Relaxed structures: Sr2CuSi

In Sr2CuSi, every Cu atom was replaced by Li, Ag or Au. Each began in the structure of Sr2CuSi, and the atoms and the lattice relaxed within its symmetry.

Sr2CuSi (Amm2), relaxed in PBEsol (our DFT code):
{"group": "Amm2", "cell": {"a": 4.343, "b": 4.77, "c": 10.483}, "sites": [["Cu", "2a", 0, 0, 0.3151], ["Si", "2b", 0.5, 0, 0.4002], ["Sr", "2a", 0, 0, 0.001], ["Sr", "2b", 0.5, 0, 0.7092]]}

Sr2CuSi (Amm2), relaxed in rev-vdW-DF2 (CP2K):
{"group": "Amm2", "cell": {"a": 4.396, "b": 4.763, "c": 10.695}, "sites": [["Cu", "2a", 0, 0, 0.3124], ["Si", "2b", 0.5, 0, 0.4034], ["Sr", "2a", 0, 0, 0.9994], ["Sr", "2b", 0.5, 0, 0.7102]]}

Sr2LiSi (Amm2), relaxed in PBEsol (our DFT code):
{"group": "Amm2", "cell": {"a": 4.65, "b": 4.757, "c": 10.98}, "sites": [["Li", "2a", 0, 0, 0.3131], ["Si", "2b", 0.5, 0, 0.4097], ["Sr", "2a", 0, 0, 0.9932], ["Sr", "2b", 0.5, 0, 0.7094]]}

Sr2LiSi (Amm2), relaxed in rev-vdW-DF2 (CP2K):
{"group": "Amm2", "cell": {"a": 4.665, "b": 4.794, "c": 11.127}, "sites": [["Li", "2a", 0, 0, 0.3132], ["Si", "2b", 0.5, 0, 0.4098], ["Sr", "2a", 0, 0, 0.9935], ["Sr", "2b", 0.5, 0, 0.7089]]}

Sr2AgSi (Amm2), relaxed in PBEsol (our DFT code):
{"group": "Amm2", "cell": {"a": 4.55, "b": 4.754, "c": 10.763}, "sites": [["Ag", "2a", 0, 0, 0.305], ["Si", "2b", 0.5, 0, 0.4092], ["Sr", "2a", 0, 0, 0.9991], ["Sr", "2b", 0.5, 0, 0.7122]]}

Sr2AgSi (Amm2), relaxed in rev-vdW-DF2 (CP2K):
{"group": "Amm2", "cell": {"a": 4.6, "b": 4.734, "c": 10.987}, "sites": [["Ag", "2a", 0, 0, 0.3009], ["Si", "2b", 0.5, 0, 0.414], ["Sr", "2a", 0, 0, 0.9973], ["Sr", "2b", 0.5, 0, 0.7132]]}

Sr2AuSi (Amm2), relaxed in PBEsol (our DFT code):
{"group": "Amm2", "cell": {"a": 4.484, "b": 4.751, "c": 10.637}, "sites": [["Au", "2a", 0, 0, 0.3041], ["Si", "2b", 0.5, 0, 0.4072], ["Sr", "2a", 0, 0, 0.0019], ["Sr", "2b", 0.5, 0, 0.7122]]}

Sr2AuSi (Amm2), relaxed in rev-vdW-DF2 (CP2K):
{"group": "Amm2", "cell": {"a": 4.512, "b": 4.746, "c": 10.796}, "sites": [["Au", "2a", 0, 0, 0.3017], ["Si", "2b", 0.5, 0, 0.4101], ["Sr", "2a", 0, 0, 0.0009], ["Sr", "2b", 0.5, 0, 0.7127]]}

Sr2LiSi (Amm2), held on the lattice of Sr2CuSi, relaxed in r2SCAN (our DFT code):
{"group": "Amm2", "cell": {"a": 4.393, "b": 4.848, "c": 10.565}, "sites": [["Li", "2a", 0, 0, 0.3143], ["Si", "2b", 0.5, 0, 0.4083], ["Sr", "2a", 0, 0, 0.9959], ["Sr", "2b", 0.5, 0, 0.707]]}

Sr2LiSi (Amm2), held on the lattice of Sr2CuSi, relaxed in PBEsol (our DFT code):
{"group": "Amm2", "cell": {"a": 4.342, "b": 4.77, "c": 10.483}, "sites": [["Li", "2a", 0, 0, 0.3107], ["Si", "2b", 0.5, 0, 0.41], ["Sr", "2a", 0, 0, 0.9968], ["Sr", "2b", 0.5, 0, 0.708]]}

Sr2LiSi (Amm2), held on the lattice of Sr2CuSi, relaxed in rev-vdW-DF2 (CP2K):
{"group": "Amm2", "cell": {"a": 4.396, "b": 4.764, "c": 10.694}, "sites": [["Li", "2a", 0, 0, 0.3111], ["Si", "2b", 0.5, 0, 0.4106], ["Sr", "2a", 0, 0, 0.996], ["Sr", "2b", 0.5, 0, 0.7077]]}
